Relaxed structures from a DFT study of Nb on Ti's site in TiO2 (P42/mnm)

They can include metastable forms and reference structures, such as a clean host or a free molecule. Learned potentials proposed many of the starting structures, and made any amorphous part.

A periodic cell (NbO52Ti25, charge +1), relaxed in r2SCAN:
78
Lattice="9.1927 0 -2.9531 0 4.5963 -8.8593 4.5963 9.1927 0" pbc="T T T"
O 8.284 5.503 -10.319
Ti 6.852 6.922 -10.337
O 10.1 8.286 -10.329
O 8.297 10.083 -10.332
Ti 11.46 11.473 -10.318
O 10.093 12.887 -10.334
Ti 4.598 4.601 -8.861
O 1.408 6.004 -8.858
O 5.991 6 -8.857
O 10.593 5.994 -8.863
O 3.21 7.801 -8.861
O 7.794 7.794 -8.858
Ti 4.6 9.215 -8.863
Ti 9.195 9.165 -8.852
O 5.996 10.598 -8.859
O 10.587 10.586 -8.852
O 7.8 12.392 -8.862
O 12.39 12.388 -8.864
Ti 9.206 4.592 -8.796
O 0.909 3.689 -7.368
O 5.498 3.699 -7.383
O 3.698 5.499 -7.384
O 8.294 5.494 -7.372
Ti 2.332 6.918 -7.365
Ti 6.893 6.898 -7.383
O 5.499 8.301 -7.389
O 10.095 8.288 -7.381
O 3.696 10.096 -7.388
O 8.299 10.087 -7.381
O 12.896 10.094 -7.389
Ti 6.94 11.471 -7.379
Ti 11.494 11.501 -7.382
O 3.204 3.196 -5.905
O 7.793 3.198 -5.902
Ti 4.595 4.607 -5.916
Ti 9.18 4.585 -5.879
O 5.995 5.996 -5.904
O 10.586 5.989 -5.908
O 3.207 7.8 -5.902
O 7.8 7.791 -5.907
Ti 4.607 9.209 -5.932
Ti 9.206 9.184 -5.898
O 6 10.592 -5.909
O 10.588 10.592 -5.907
Ti 2.307 2.277 -4.434
Ti 6.851 2.326 -4.434
O 0.899 3.693 -4.421
O 5.493 3.701 -4.429
O 10.098 3.692 -4.425
O 3.697 5.5 -4.432
O 8.294 5.487 -4.42
Ti 2.301 6.894 -4.425
Ti 6.907 6.892 -4.431
Ti 11.463 6.87 -4.441
O 5.5 8.294 -4.441
O 10.096 8.289 -4.427
O 8.296 10.089 -4.429
O 12.88 10.097 -4.449
Nb 9.189 0.013 -2.953
O 5.992 1.395 -2.951
O 3.205 3.202 -2.96
O 7.798 3.189 -2.955
Ti 4.596 4.632 -2.958
O 5.998 5.995 -2.954
O 10.584 5.986 -2.951
O 3.2 7.791 -2.95
O 7.802 7.789 -2.954
O 12.384 7.785 -2.953
Ti 4.606 9.185 -3.011
O 1.405 1.397 -2.948
Ti 9.197 4.565 -2.943
Ti 9.192 9.184 -2.949
O 3.7 0.902 -1.477
Ti 2.338 2.323 -1.498
O 5.496 3.705 -1.483
O 3.694 5.501 -1.48
Ti 6.932 6.861 -1.475
O 5.506 8.284 -1.492

A periodic cell (NbO128Ti63, charge +1), relaxed in r2SCAN:
192
Lattice="-9.1927 -9.1927 0 9.1927 -9.1927 0 0 -9.1927 11.8124" pbc="T T T"
Nb -0.003 -18.379 -0.001
O -1.399 -15.192 0
Ti -0.001 -13.792 0.002
O -3.202 -12.394 0
O 1.399 -12.393 0.001
O -5.999 -10.591 0.001
O -1.399 -10.592 0.001
O 3.199 -10.593 0
Ti -4.596 -9.192 -0.001
Ti -0.001 -9.193 0
Ti 4.595 -9.194 0.001
O -7.787 -7.787 0
O -3.2 -7.793 0
O 1.399 -7.794 -0.001
O 5.998 -7.795 0
O -5.99 -5.991 0.001
O -1.4 -5.994 -0.001
O 3.201 -5.991 0
Ti -4.595 -4.596 0
Ti 0 -4.594 -0.001
Ti 4.593 -4.594 0
O -3.202 -3.202 -0.001
O 1.398 -3.194 0
O -1.406 -1.406 0
O -0.907 -17.48 1.493
Ti -2.331 -16.058 1.482
Ti 2.326 -16.064 1.5
O -3.7 -14.686 1.477
O 0.903 -14.692 1.477
O -5.495 -12.892 1.478
O -0.901 -12.892 1.476
O 3.698 -12.89 1.478
Ti -6.866 -11.515 1.484
Ti -2.297 -11.491 1.475
Ti 2.299 -11.494 1.476
Ti 6.871 -11.514 1.498
O -8.288 -10.098 1.493
O -3.699 -10.094 1.476
O 0.901 -10.093 1.473
O 5.498 -10.096 1.476
O -5.498 -8.291 1.477
O -0.9 -8.292 1.474
O 3.698 -8.292 1.476
Ti -2.299 -6.892 1.474
Ti 2.296 -6.896 1.473
O -3.697 -5.495 1.478
O 0.901 -5.494 1.475
O -0.903 -3.695 1.476
Ti 4.597 -13.788 2.949
Ti 0.001 -9.193 2.935
O 1.399 -7.794 2.95
Ti 0.003 -18.386 3.024
O -3.201 -16.984 2.956
O 1.397 -16.988 2.952
O -1.402 -15.187 2.955
O 3.201 -15.187 2.961
Ti -4.598 -13.79 2.974
Ti 0 -13.789 2.954
O -7.792 -12.392 2.957
O -3.202 -12.394 2.951
O 1.399 -12.392 2.953
O 5.994 -12.392 2.96
O -5.993 -10.594 2.957
O -1.399 -10.592 2.95
O 3.199 -10.592 2.953
O 7.795 -10.591 2.951
Ti -4.593 -9.193 2.954
Ti 4.594 -9.194 2.955
O -3.199 -7.793 2.952
O -1.399 -5.994 2.952
O 3.2 -5.992 2.95
Ti 0.001 -4.597 2.953
O 0.899 -19.285 4.444
O -0.901 -17.486 4.444
O 3.694 -17.487 4.43
Ti -2.303 -16.082 4.434
Ti 2.291 -16.096 4.447
O -3.699 -14.688 4.433
O 0.899 -14.692 4.43
O 5.496 -14.688 4.427
O -5.496 -12.89 4.433
O -0.901 -12.89 4.429
O 3.698 -12.89 4.428
O 8.293 -12.887 4.43
Ti -6.889 -11.498 4.437
Ti -2.302 -11.495 4.422
Ti 2.3 -11.494 4.428
Ti 6.904 -11.483 4.445
O -3.697 -10.094 4.429
O 0.901 -10.092 4.42
O 5.499 -10.092 4.43
O -0.9 -8.293 4.42
O 3.696 -8.293 4.429
Ti -2.3 -6.892 4.425
Ti 2.3 -6.891 4.421
O 0.9 -5.496 4.429
O -1.397 -19.782 5.913
Ti -0.003 -18.385 5.946
O -3.199 -16.986 5.908
O 1.396 -16.989 5.913
O -5.995 -15.188 5.905
O -1.4 -15.187 5.908
O 3.199 -15.188 5.907
Ti -4.597 -13.79 5.921
Ti 0 -13.789 5.906
Ti 4.598 -13.789 5.892
O -7.794 -12.391 5.909
O -3.199 -12.391 5.905
O 1.399 -12.391 5.904
O 5.995 -12.391 5.907
O -5.995 -10.592 5.91
O -1.397 -10.589 5.899
O 3.199 -10.593 5.905
Ti -4.596 -9.193 5.906
Ti 0 -9.192 5.867
Ti 4.596 -9.193 5.906
O -3.198 -7.794 5.903
O 1.396 -7.796 5.899
O -1.399 -5.995 5.904
Ti -0.001 -4.597 5.906
O -0.901 -22.082 7.384
Ti -2.301 -20.687 7.391
Ti 2.3 -20.685 7.387
O -3.697 -19.286 7.384
O 0.899 -19.285 7.392
O -5.5 -17.486 7.382
O -0.901 -17.486 7.392
O 3.696 -17.485 7.383
Ti -6.905 -16.095 7.366
Ti -2.302 -16.085 7.385
Ti 2.301 -16.084 7.391
Ti 6.89 -16.084 7.377
O -8.294 -14.691 7.382
O -3.698 -14.689 7.385
O 0.9 -14.689 7.383
O 5.496 -14.688 7.38
O -5.496 -12.89 7.385
O -0.9 -12.887 7.382
O 3.698 -12.891 7.38
Ti -2.291 -11.482 7.367
Ti 2.305 -11.498 7.379
O -3.694 -10.092 7.382
O 0.901 -10.093 7.368
O -0.899 -8.294 7.369
Ti 4.598 -13.789 8.838
Ti 0.003 -9.196 8.791
Ti -0.001 -22.981 8.86
O -3.201 -21.586 8.862
O 1.398 -21.584 8.861
O -1.399 -19.785 8.863
O 3.199 -19.785 8.861
Ti -4.596 -18.386 8.858
Ti -0.001 -18.387 8.878
Ti 4.594 -18.386 8.859
O -7.795 -16.987 8.861
O -3.2 -16.986 8.86
O 1.398 -16.986 8.862
O 5.992 -16.984 8.856
O -5.994 -15.186 8.852
O -1.399 -15.187 8.86
O 3.202 -15.185 8.861
O 7.791 -15.186 8.856
Ti -4.596 -13.787 8.863
Ti -0.001 -13.79 8.859
O -3.201 -12.391 8.852
O 1.401 -12.392 8.857
O -1.397 -10.591 8.86
O 3.2 -10.595 8.857
O 0.902 -23.884 10.336
O -0.902 -22.084 10.338
O 3.697 -22.083 10.335
Ti -2.297 -20.683 10.339
Ti 2.299 -20.686 10.339
O -3.699 -19.286 10.337
O 0.9 -19.286 10.339
O 5.498 -19.288 10.336
O -5.499 -17.482 10.336
O -0.901 -17.485 10.339
O 3.698 -17.484 10.337
O 8.286 -17.48 10.318
Ti -6.869 -16.06 10.312
Ti -2.3 -16.085 10.336
Ti 2.297 -16.087 10.338
Ti 6.863 -16.058 10.328
O -3.698 -14.688 10.334
O 0.901 -14.687 10.336
O 5.493 -14.686 10.335
O -0.903 -12.887 10.335
O 3.699 -12.892 10.334
Ti -2.324 -11.513 10.314
Ti 2.324 -11.519 10.332
O 0.906 -10.098 10.32

A periodic cell (NbO52Ti25, charge +1), relaxed in HSE06:
78
Lattice="9.1927 0 -2.9531 0 4.5963 -8.8593 4.5963 9.1927 0" pbc="T T T"
Nb 9.191 4.607 -11.808
O 8.292 5.498 -10.326
Ti 6.851 6.928 -10.334
O 10.091 8.297 -10.332
O 8.305 10.078 -10.332
Ti 11.461 11.475 -10.316
O 10.085 12.895 -10.336
Ti 4.602 4.6 -8.859
O 1.41 6.004 -8.857
O 5.998 6.008 -8.858
O 10.601 6 -8.86
O 3.198 7.792 -8.86
O 7.788 7.789 -8.857
Ti 4.602 9.211 -8.861
O 6.004 10.599 -8.861
O 10.599 10.594 -8.856
O 7.794 12.383 -8.863
O 12.383 12.381 -8.86
Ti 9.206 4.593 -8.798
Ti 9.193 9.165 -8.849
O 0.906 3.695 -7.371
O 5.49 3.705 -7.381
O 3.705 5.491 -7.382
O 8.304 5.484 -7.378
Ti 2.329 6.915 -7.364
Ti 6.893 6.898 -7.382
O 5.491 8.305 -7.385
O 10.089 8.296 -7.381
O 3.704 10.087 -7.385
O 8.304 10.083 -7.382
O 12.902 10.087 -7.386
Ti 6.942 11.466 -7.381
Ti 11.491 11.503 -7.382
O 3.196 3.188 -5.907
O 7.785 3.192 -5.903
Ti 4.598 4.604 -5.915
Ti 9.178 4.586 -5.879
O 6.002 6.003 -5.906
O 10.597 5.997 -5.906
O 3.196 7.791 -5.908
O 7.792 7.785 -5.906
Ti 4.609 9.207 -5.93
Ti 9.204 9.186 -5.9
O 6.007 10.596 -5.907
O 10.597 10.6 -5.904
Ti 2.308 2.277 -4.433
Ti 6.848 2.33 -4.43
O 0.89 3.702 -4.426
O 5.489 3.705 -4.429
O 10.09 3.701 -4.426
O 3.703 5.493 -4.432
O 8.302 5.484 -4.427
Ti 2.301 6.895 -4.427
Ti 6.908 6.89 -4.434
Ti 11.464 6.873 -4.443
O 5.492 8.301 -4.434
O 10.088 8.298 -4.43
O 8.302 10.083 -4.431
O 12.889 10.089 -4.44
O 1.411 1.405 -2.951
O 3.194 3.194 -2.955
O 7.791 3.188 -2.952
Ti 4.597 4.63 -2.962
O 6.003 6 -2.955
O 10.596 5.996 -2.951
O 3.193 7.785 -2.954
O 7.794 7.782 -2.955
O 12.381 7.784 -2.954
Ti 4.604 9.186 -3.012
Ti 9.19 9.185 -2.951
O 5.999 1.405 -2.948
Ti 9.195 4.572 -2.948
O 3.709 0.893 -1.475
Ti 2.336 2.319 -1.498
O 5.487 3.71 -1.481
O 3.702 5.492 -1.48
Ti 6.934 6.858 -1.477
O 5.497 8.292 -1.486

A periodic cell (NbO52Ti25, net moment 1 μB), relaxed in HSE06:
78
Lattice="9.1927 0 -2.9531 0 4.5963 -8.8593 4.5963 9.1927 0" pbc="T T T"
O 8.296 5.499 -10.307
Ti 6.862 6.926 -10.332
O 10.095 8.29 -10.334
O 8.31 10.069 -10.334
Ti 11.476 11.451 -10.316
O 10.082 12.898 -10.341
Ti 4.61 4.59 -8.862
O 1.415 6.007 -8.857
O 5.997 6.003 -8.859
O 10.6 6.001 -8.862
O 3.201 7.794 -8.86
O 7.791 7.79 -8.859
Ti 9.195 9.162 -8.851
O 10.58 10.601 -8.871
O 12.37 12.395 -8.874
Ti 9.197 4.607 -8.822
Ti 4.607 9.209 -8.814
O 6.021 10.586 -8.849
O 7.809 12.37 -8.849
O 12.862 10.122 -7.47
O 5.483 3.711 -7.384
O 3.702 5.497 -7.386
O 8.303 5.484 -7.377
Ti 2.331 6.914 -7.367
Ti 6.874 6.905 -7.38
O 5.5 8.294 -7.405
O 10.093 8.301 -7.384
O 3.697 10.098 -7.407
O 8.306 10.079 -7.38
Ti 6.925 11.485 -7.377
Ti 11.508 11.493 -7.392
O 0.904 3.691 -7.35
O 3.204 3.191 -5.903
O 7.781 3.192 -5.909
Ti 4.592 4.6 -5.916
Ti 9.171 4.586 -5.9
O 6.011 5.986 -5.917
O 10.588 5.991 -5.907
O 3.194 7.788 -5.906
O 7.808 7.776 -5.917
Ti 4.615 9.205 -5.855
Ti 9.196 9.192 -5.898
O 6.012 10.593 -5.899
O 10.593 10.603 -5.906
O 5.529 8.258 -4.517
O 8.247 0.949 -4.37
Ti 2.298 2.291 -4.426
Ti 6.832 2.334 -4.433
O 0.893 3.692 -4.426
O 5.48 3.718 -4.429
O 10.089 3.691 -4.43
O 3.706 5.501 -4.43
O 8.308 5.471 -4.431
Ti 2.306 6.89 -4.425
Ti 6.898 6.903 -4.439
Ti 11.461 6.862 -4.448
O 10.087 8.3 -4.428
O 8.3 10.081 -4.432
O 1.426 1.416 -2.952
O 3.204 3.204 -2.952
Ti 9.195 4.567 -2.957
O 6.009 5.999 -2.952
O 10.586 5.994 -2.955
O 3.175 7.773 -2.952
O 7.798 7.779 -2.957
O 12.373 7.784 -2.959
Ti 4.6 9.189 -2.986
O 5.983 1.419 -2.945
O 7.776 3.203 -2.946
Ti 4.598 4.636 -2.933
Ti 9.196 9.186 -2.944
O 3.7 0.893 -1.475
Ti 2.341 2.324 -1.5
O 5.492 3.711 -1.482
O 3.702 5.5 -1.48
Ti 6.945 6.853 -1.478
O 5.547 8.244 -1.411
Nb 4.593 9.197 -0.05

A periodic cell (NbO52Ti25, charge +1), relaxed in DD-RSH-CAM:
78
Lattice="9.1927 0 -2.9531 0 4.5963 -8.8593 4.5963 9.1927 0" pbc="T T T"
O 8.297 5.493 -10.325
Ti 6.851 6.929 -10.334
O 10.088 8.298 -10.334
O 8.306 10.076 -10.333
Ti 11.46 11.474 -10.315
O 10.083 12.896 -10.335
Ti 4.601 4.6 -8.862
O 1.414 6.007 -8.858
O 6.001 6.011 -8.858
O 10.605 6.004 -8.858
O 3.194 7.787 -8.861
O 7.784 7.787 -8.857
Ti 4.599 9.211 -8.86
Ti 9.195 9.163 -8.853
O 6.01 10.598 -8.861
O 10.602 10.597 -8.856
O 7.792 12.377 -8.861
O 12.38 12.379 -8.858
Ti 9.207 4.594 -8.794
O 0.902 3.699 -7.37
O 5.488 3.709 -7.383
O 3.709 5.489 -7.384
O 8.306 5.483 -7.377
Ti 2.329 6.914 -7.365
Ti 6.892 6.898 -7.381
O 5.488 8.308 -7.385
O 10.084 8.3 -7.381
O 3.708 10.084 -7.384
O 8.309 10.078 -7.383
O 12.905 10.083 -7.387
Ti 6.943 11.464 -7.381
Ti 11.491 11.502 -7.382
O 3.195 3.182 -5.908
O 7.78 3.192 -5.903
Ti 4.595 4.604 -5.918
Ti 9.18 4.584 -5.88
O 6.005 6.005 -5.906
O 10.6 6.002 -5.903
O 3.192 7.786 -5.909
O 7.788 7.782 -5.906
Ti 4.609 9.207 -5.931
Ti 9.206 9.187 -5.897
O 6.013 10.596 -5.907
O 10.598 10.605 -5.903
Ti 2.309 2.277 -4.433
Ti 6.847 2.332 -4.43
O 0.888 3.705 -4.426
O 5.484 3.711 -4.429
O 10.086 3.704 -4.427
O 3.709 5.489 -4.43
O 8.305 5.481 -4.428
Ti 2.301 6.894 -4.426
Ti 6.908 6.891 -4.434
Ti 11.465 6.874 -4.442
O 5.488 8.304 -4.434
O 10.084 8.3 -4.428
O 8.305 10.08 -4.429
O 12.892 10.089 -4.44
Nb 9.192 0.009 -2.953
O 1.414 1.407 -2.954
O 3.191 3.191 -2.954
O 7.784 3.189 -2.952
Ti 4.595 4.632 -2.957
O 6.008 6.001 -2.955
O 10.6 6.001 -2.951
O 3.188 7.782 -2.955
O 7.792 7.778 -2.955
O 12.377 7.78 -2.952
Ti 4.601 9.186 -3.012
O 6.001 1.412 -2.949
Ti 9.197 4.572 -2.948
Ti 9.191 9.186 -2.949
O 3.71 0.892 -1.476
Ti 2.335 2.319 -1.5
O 5.486 3.712 -1.478
O 3.705 5.49 -1.478
Ti 6.935 6.858 -1.477
O 5.496 8.294 -1.49

A periodic cell (NbO52Ti25, net moment 1 μB), relaxed in DD-RSH-CAM:
78
Lattice="9.1927 0 -2.9531 0 4.5963 -8.8593 4.5963 9.1927 0" pbc="T T T"
O 8.302 5.49 -10.302
Ti 6.862 6.925 -10.334
O 10.087 8.294 -10.335
O 8.309 10.07 -10.334
Ti 11.474 11.452 -10.321
O 10.078 12.901 -10.343
Ti 4.61 4.588 -8.859
O 1.421 6.011 -8.856
O 6.003 6.006 -8.86
O 10.603 6.003 -8.858
O 3.199 7.79 -8.86
O 7.787 7.785 -8.859
Ti 9.196 9.162 -8.851
O 10.584 10.606 -8.871
O 7.807 12.367 -8.851
O 12.362 12.389 -8.872
Ti 9.198 4.603 -8.814
Ti 4.608 9.209 -8.829
O 6.025 10.589 -8.849
O 12.866 10.119 -7.478
O 5.482 3.715 -7.383
O 3.707 5.489 -7.384
O 8.306 5.478 -7.371
Ti 2.329 6.913 -7.368
Ti 6.876 6.903 -7.38
O 5.493 8.299 -7.408
O 10.089 8.302 -7.385
O 3.705 10.092 -7.41
O 8.312 10.075 -7.378
Ti 6.928 11.482 -7.378
Ti 11.512 11.484 -7.388
O 0.899 3.698 -7.348
O 3.201 3.189 -5.903
O 7.783 3.182 -5.907
Ti 4.595 4.599 -5.916
Ti 9.17 4.587 -5.887
O 6.016 5.992 -5.916
O 10.592 5.994 -5.907
O 3.186 7.781 -5.911
O 7.804 7.77 -5.917
Ti 4.615 9.205 -5.865
Ti 9.197 9.188 -5.897
O 6.021 10.602 -5.905
O 10.601 10.598 -5.904
O 5.523 8.266 -4.524
O 8.258 0.939 -4.366
Ti 2.295 2.289 -4.427
Ti 6.839 2.329 -4.432
O 0.889 3.698 -4.418
O 5.483 3.718 -4.428
O 10.088 3.696 -4.425
O 3.708 5.497 -4.431
O 8.306 5.472 -4.428
Ti 2.309 6.893 -4.425
Ti 6.889 6.913 -4.439
Ti 11.462 6.865 -4.449
O 10.082 8.301 -4.425
O 8.305 10.08 -4.434
O 1.43 1.42 -2.951
O 3.201 3.2 -2.954
Ti 9.191 4.57 -2.96
O 6.005 6.01 -2.952
O 10.589 5.996 -2.956
O 3.171 7.772 -2.951
O 7.786 7.784 -2.956
O 12.368 7.779 -2.955
Ti 4.598 9.191 -2.986
O 5.986 1.422 -2.944
O 7.773 3.198 -2.944
Ti 4.597 4.637 -2.939
Ti 9.193 9.19 -2.947
O 3.706 0.889 -1.474
Ti 2.342 2.322 -1.499
O 5.49 3.715 -1.485
O 3.704 5.496 -1.482
Ti 6.94 6.858 -1.476
O 5.536 8.256 -1.41
Nb 4.593 9.197 -0.044
